Relaxed structures: SnGe3

The Ge and Sn atoms of SnGe3 were arranged in different patterns on the sites that they share. All patterns used one cell of 8 atoms, and the atoms and the lattice relaxed.

SnGe3 (I-42d), relaxed in PBE (VASP):
{"group": "I-42d", "cell": {"a": 5.993, "c": 11.926}, "sites": [["Ge", "4b", 0, 0, 0.5], ["Ge", "8d", 0.2254, 0.25, 0.625], ["Sn", "4a", 0, 0, 0]]}
